Computed properties of Mg8S6TeSe (I-42m)

Mg8S6TeSe was modelled from Zn4S3Se (P-4m2; itself made from ZnS by substitution) by replacing Zn by Mg, then replacing 50% of the Se by Te in an ordered pattern.

How was it computed?
VASP relaxed the cell in HSE06, with PBE PAW potentials (Mg, S, Se, Te_GW), a 370 eV cutoff, Gaussian smearing of 0.02 eV, 25% exact exchange screened at 0.2 1/Å, and energies, forces and stresses corrected to twice the k-points along each axis by r2SCAN's change. A copy was also relaxed with r2SCAN (VASP).

Computing times, on virtual CPUs of a shared Intel Xeon server
Method | k-points | One run
HSE06 (VASP) | 2×2×2 | 4 min on 1 CPU
r2SCAN (VASP) | 4×4×4 | 3.8 min on 1 CPU
r2SCAN+rVV10 (VASP) | 4×4×4 | 4.9 min on 2 CPUs
r2SCAN50 (VASP) | 3×3×3 | 2.3 min on 8 CPUs
One run is the wall time to compute the 16-atom cell from scratch, at fixed geometry with those k-points, plus any analysis of its bands, orbitals and charges, which differs between methods. Semilocal runs correct the energies, forces and stresses of HSE06 (VASP) for a coarse k-mesh, and a single run's time leaves them out.

Spin-orbit coupling is left out of the properties listed below, though the crystal holds Te. The formation energy's elemental references include the S8 molecule. Optical values are for the mean permittivity over polarisations, from direct transitions, broadened by 0.1 eV or more, and lack excitons, local fields and phonons. They have a k-mesh of their own (6×6×6), which can leave them a few per cent off. For HSE06 they come from its own bands, often on a coarser mesh. The onset of absorption is not the band gap. In tests on known crystals, it was typically 23% too low in PBEsol and 8% too low in r2SCAN, but 9% too high with the hybrid HSE06. The HSE06 k-mesh is coarse, which can put its gap about 0.1 eV off.

Where are the atoms?
{"space_group": "I-42m (No. 121)", "abc_angstrom": [5.806, 5.806, 23.023], "angles": [90, 90, 90], "sites": [["S", "4e", 0, 0, 0.2514], ["S", "8h", 0, 0.5, 0.1317], ["Mg", "8i", 0.2379, 0.2379, 0.4281], ["Mg", "8i", 0.2465, 0.2465, 0.191], ["Te", "2a", 0, 0, 0], ["Se", "2b", 0, 0, 0.5]]}

What does the calculation predict?
Property | HSE06 | r2SCAN
Band gap (eV) | 3.19 | 2.84
Formation energy (eV/atom) | −1.445 | −1.534
Volume per atom (Å³) | 24.25 | 24.21
Onset of strong absorption (10 per μm), in eV | 4.96 | 4.62

In HSE06 the gap is indirect; the valence edge is mainly Te p and Se p; the conduction edge is mainly S s and Mg s. r2SCAN50 typically makes a semiconductor's gap 2.2 eV too wide. The hybrid r2SCAN50 in the program VASP disagrees on the band gap, giving 5.49 eV.

What is known of its stability?
At 0 K, PBEsol in the program VASP finds no imaginary vibration at the zone centre.